Relaxed structures: MgZn2O3

Hydrostatic pressure was applied to MgZn2O3. The atoms and the lattice relaxed at each pressure.

MgZn2O3 (I4/mmm), relaxed in BLYP+D3(BJ) (SIESTA):
{"group": "I4/mmm", "cell": {"a": 3.024, "c": 12.789}, "sites": [["Mg", "2a", 0, 0, 0], ["O", "2b", 0, 0, 0.5], ["O", "4e", 0, 0, 0.1653], ["Zn", "4e", 0, 0, 0.3325]]}

MgZn2O3 (I4/mmm), at 1.5 GPa, relaxed in r2SCAN (VASP):
{"group": "I4/mmm", "cell": {"a": 3.0, "c": 12.712}, "sites": [["Mg", "2a", 0, 0, 0], ["O", "2b", 0, 0, 0.5], ["O", "4e", 0, 0, 0.1651], ["Zn", "4e", 0, 0, 0.3329]]}

MgZn2O3 (I4/mmm), at 1.5 GPa, relaxed in PBEsol (VASP):
{"group": "I4/mmm", "cell": {"a": 3.003, "c": 12.706}, "sites": [["Mg", "2a", 0, 0, 0], ["O", "2b", 0, 0, 0.5], ["O", "4e", 0, 0, 0.1655], ["Zn", "4e", 0, 0, 0.3327]]}

MgZn2O3 (I4/mmm), at 1.5 GPa, relaxed in BLYP+D3(BJ) (SIESTA):
{"group": "I4/mmm", "cell": {"a": 3.014, "c": 12.752}, "sites": [["Mg", "2a", 0, 0, 0], ["O", "2b", 0, 0, 0.5], ["O", "4e", 0, 0, 0.1653], ["Zn", "4e", 0, 0, 0.3325]]}

MgZn2O3 (I4/mmm), at 3 GPa, relaxed in r2SCAN (VASP):
{"group": "I4/mmm", "cell": {"a": 2.992, "c": 12.681}, "sites": [["Mg", "2a", 0, 0, 0], ["O", "2b", 0, 0, 0.5], ["O", "4e", 0, 0, 0.1651], ["Zn", "4e", 0, 0, 0.3329]]}

MgZn2O3 (I4/mmm), at 3 GPa, relaxed in PBEsol (VASP):
{"group": "I4/mmm", "cell": {"a": 2.995, "c": 12.674}, "sites": [["Mg", "2a", 0, 0, 0], ["O", "2b", 0, 0, 0.5], ["O", "4e", 0, 0, 0.1655], ["Zn", "4e", 0, 0, 0.3327]]}

MgZn2O3 (I4/mmm), at 3 GPa, relaxed in BLYP+D3(BJ) (SIESTA):
{"group": "I4/mmm", "cell": {"a": 3.003, "c": 12.718}, "sites": [["Mg", "2a", 0, 0, 0], ["O", "2b", 0, 0, 0.5], ["O", "4e", 0, 0, 0.1652], ["Zn", "4e", 0, 0, 0.3326]]}

MgZn2O3 (I4/mmm), at 4.5 GPa, relaxed in r2SCAN (VASP):
{"group": "I4/mmm", "cell": {"a": 2.985, "c": 12.651}, "sites": [["Mg", "2a", 0, 0, 0], ["O", "2b", 0, 0, 0.5], ["O", "4e", 0, 0, 0.165], ["Zn", "4e", 0, 0, 0.3329]]}

MgZn2O3 (I4/mmm), at 4.5 GPa, relaxed in PBEsol (VASP):
{"group": "I4/mmm", "cell": {"a": 2.987, "c": 12.643}, "sites": [["Mg", "2a", 0, 0, 0], ["O", "2b", 0, 0, 0.5], ["O", "4e", 0, 0, 0.1654], ["Zn", "4e", 0, 0, 0.3327]]}

MgZn2O3 (I4/mmm), at 4.5 GPa, relaxed in BLYP+D3(BJ) (SIESTA):
{"group": "I4/mmm", "cell": {"a": 2.994, "c": 12.687}, "sites": [["Mg", "2a", 0, 0, 0], ["O", "2b", 0, 0, 0.5], ["O", "4e", 0, 0, 0.1652], ["Zn", "4e", 0, 0, 0.3327]]}

MgZn2O3 (I4/mmm), at 6 GPa, relaxed in r2SCAN (VASP):
{"group": "I4/mmm", "cell": {"a": 2.977, "c": 12.621}, "sites": [["Mg", "2a", 0, 0, 0], ["O", "2b", 0, 0, 0.5], ["O", "4e", 0, 0, 0.165], ["Zn", "4e", 0, 0, 0.333]]}

MgZn2O3 (I4/mmm), at 6 GPa, relaxed in PBEsol (VASP):
{"group": "I4/mmm", "cell": {"a": 2.98, "c": 12.612}, "sites": [["Mg", "2a", 0, 0, 0], ["O", "2b", 0, 0, 0.5], ["O", "4e", 0, 0, 0.1654], ["Zn", "4e", 0, 0, 0.3327]]}

MgZn2O3 (I4/mmm), at 6 GPa, relaxed in BLYP+D3(BJ) (SIESTA):
{"group": "I4/mmm", "cell": {"a": 2.987, "c": 12.653}, "sites": [["Mg", "2a", 0, 0, 0], ["O", "2b", 0, 0, 0.5], ["O", "4e", 0, 0, 0.1651], ["Zn", "4e", 0, 0, 0.3329]]}
